Relaxed structures: MnGa2SbO8

Hydrostatic pressure was applied to MnGa2SbO8. The atoms and the lattice relaxed at each pressure.

MnGa2SbO8 (Cmmm), spin-polarized, relaxed in PBEsol:
{"group": "Cmmm", "cell": {"a": 6.297, "b": 6.493, "c": 5.983}, "sites": [["Ga", "4l", 0, 0.5, 0.2442], ["Mn", "2a", 0, 0, 0], ["O", "4g", 0.2081, 0.5, 0], ["O", "4h", 0.191, 0.5, 0.5], ["O", "8n", 0, 0.1917, 0.2351], ["Sb", "2d", 0, 0, 0.5]]}

MnGa2SbO8 (Cmmm), spin-polarized, relaxed in HSE06:
{"group": "Cmmm", "cell": {"a": 6.344, "b": 6.45, "c": 5.978}, "sites": [["Ga", "4l", 0, 0.5, 0.2508], ["Mn", "2a", 0, 0, 0], ["O", "4g", 0.2062, 0.5, 0], ["O", "4h", 0.194, 0.5, 0.5], ["O", "8n", 0, 0.1921, 0.2384], ["Sb", "2d", 0, 0, 0.5]]}

MnGa2SbO8 (Cmmm), at 5 GPa, spin-polarized, relaxed in r2SCAN:
{"group": "Cmmm", "cell": {"a": 6.276, "b": 6.396, "c": 5.957}, "sites": [["Ga", "4l", 0, 0.5, 0.2476], ["Mn", "2a", 0, 0, 0], ["O", "4g", 0.207, 0.5, 0], ["O", "4h", 0.1929, 0.5, 0.5], ["O", "8n", 0, 0.1939, 0.2377], ["Sb", "2d", 0, 0, 0.5]]}

MnGa2SbO8 (Cmmm), at 5 GPa, spin-polarized, relaxed in PBEsol:
{"group": "Cmmm", "cell": {"a": 6.249, "b": 6.416, "c": 5.957}, "sites": [["Ga", "4l", 0, 0.5, 0.2441], ["Mn", "2a", 0, 0, 0], ["O", "4g", 0.2087, 0.5, 0], ["O", "4h", 0.191, 0.5, 0.5], ["O", "8n", 0, 0.1928, 0.235], ["Sb", "2d", 0, 0, 0.5]]}

MnGa2SbO8 (Cmmm), at 5 GPa, spin-polarized, relaxed in HSE06:
{"group": "Cmmm", "cell": {"a": 6.294, "b": 6.383, "c": 5.952}, "sites": [["Ga", "4l", 0, 0.5, 0.2502], ["Mn", "2a", 0, 0, 0], ["O", "4g", 0.207, 0.5, 0], ["O", "4h", 0.1939, 0.5, 0.5], ["O", "8n", 0, 0.1931, 0.238], ["Sb", "2d", 0, 0, 0.5]]}

MnGa2SbO8 (Cmmm), at 10 GPa, spin-polarized, relaxed in r2SCAN:
{"group": "Cmmm", "cell": {"a": 6.232, "b": 6.339, "c": 5.931}, "sites": [["Ga", "4l", 0, 0.5, 0.2472], ["Mn", "2a", 0, 0, 0], ["O", "4g", 0.2075, 0.5, 0], ["O", "4h", 0.1928, 0.5, 0.5], ["O", "8n", 0, 0.1946, 0.2375], ["Sb", "2d", 0, 0, 0.5]]}

MnGa2SbO8 (Cmmm), at 10 GPa, spin-polarized, relaxed in PBEsol:
{"group": "Cmmm", "cell": {"a": 6.206, "b": 6.353, "c": 5.932}, "sites": [["Ga", "4l", 0, 0.5, 0.2439], ["Mn", "2a", 0, 0, 0], ["O", "4g", 0.2091, 0.5, 0], ["O", "4h", 0.1909, 0.5, 0.5], ["O", "8n", 0, 0.1937, 0.2349], ["Sb", "2d", 0, 0, 0.5]]}

MnGa2SbO8 (Cmmm), at 10 GPa, spin-polarized, relaxed in HSE06:
{"group": "Cmmm", "cell": {"a": 6.249, "b": 6.325, "c": 5.926}, "sites": [["Ga", "4l", 0, 0.5, 0.2497], ["Mn", "2a", 0, 0, 0], ["O", "4g", 0.2076, 0.5, 0], ["O", "4h", 0.1938, 0.5, 0.5], ["O", "8n", 0, 0.1938, 0.2377], ["Sb", "2d", 0, 0, 0.5]]}

MnGa2SbO8 (Cmmm), at 15 GPa, spin-polarized, relaxed in r2SCAN:
{"group": "Cmmm", "cell": {"a": 6.192, "b": 6.29, "c": 5.906}, "sites": [["Ga", "4l", 0, 0.5, 0.2468], ["Mn", "2a", 0, 0, 0], ["O", "4g", 0.2079, 0.5, 0], ["O", "4h", 0.1926, 0.5, 0.5], ["O", "8n", 0, 0.1952, 0.2372], ["Sb", "2d", 0, 0, 0.5]]}

MnGa2SbO8 (Cmmm), at 15 GPa, spin-polarized, relaxed in PBEsol:
{"group": "Cmmm", "cell": {"a": 6.167, "b": 6.298, "c": 5.908}, "sites": [["Ga", "4l", 0, 0.5, 0.2438], ["Mn", "2a", 0, 0, 0], ["O", "4g", 0.2094, 0.5, 0], ["O", "4h", 0.1908, 0.5, 0.5], ["O", "8n", 0, 0.1943, 0.2348], ["Sb", "2d", 0, 0, 0.5]]}

MnGa2SbO8 (Cmmm), at 15 GPa, spin-polarized, relaxed in HSE06:
{"group": "Cmmm", "cell": {"a": 6.208, "b": 6.275, "c": 5.902}, "sites": [["Ga", "4l", 0, 0.5, 0.2493], ["Mn", "2a", 0, 0, 0], ["O", "4g", 0.208, 0.5, 0], ["O", "4h", 0.1937, 0.5, 0.5], ["O", "8n", 0, 0.1944, 0.2374], ["Sb", "2d", 0, 0, 0.5]]}

MnGa2SbO8 (Cmmm), at 20 GPa, spin-polarized, relaxed in r2SCAN:
{"group": "Cmmm", "cell": {"a": 6.155, "b": 6.245, "c": 5.883}, "sites": [["Ga", "4l", 0, 0.5, 0.2465], ["Mn", "2a", 0, 0, 0], ["O", "4g", 0.2083, 0.5, 0], ["O", "4h", 0.1925, 0.5, 0.5], ["O", "8n", 0, 0.1956, 0.237], ["Sb", "2d", 0, 0, 0.5]]}

MnGa2SbO8 (Cmmm), at 20 GPa, spin-polarized, relaxed in PBEsol:
{"group": "Cmmm", "cell": {"a": 6.131, "b": 6.25, "c": 5.885}, "sites": [["Ga", "4l", 0, 0.5, 0.2436], ["Mn", "2a", 0, 0, 0], ["O", "4g", 0.2095, 0.5, 0], ["O", "4h", 0.1907, 0.5, 0.5], ["O", "8n", 0, 0.1948, 0.2348], ["Sb", "2d", 0, 0, 0.5]]}

MnGa2SbO8 (Cmmm), at 20 GPa, spin-polarized, relaxed in HSE06:
{"group": "Cmmm", "cell": {"a": 6.17, "b": 6.231, "c": 5.879}, "sites": [["Ga", "4l", 0, 0.5, 0.2489], ["Mn", "2a", 0, 0, 0], ["O", "4g", 0.2084, 0.5, 0], ["O", "4h", 0.1935, 0.5, 0.5], ["O", "8n", 0, 0.1949, 0.2372], ["Sb", "2d", 0, 0, 0.5]]}
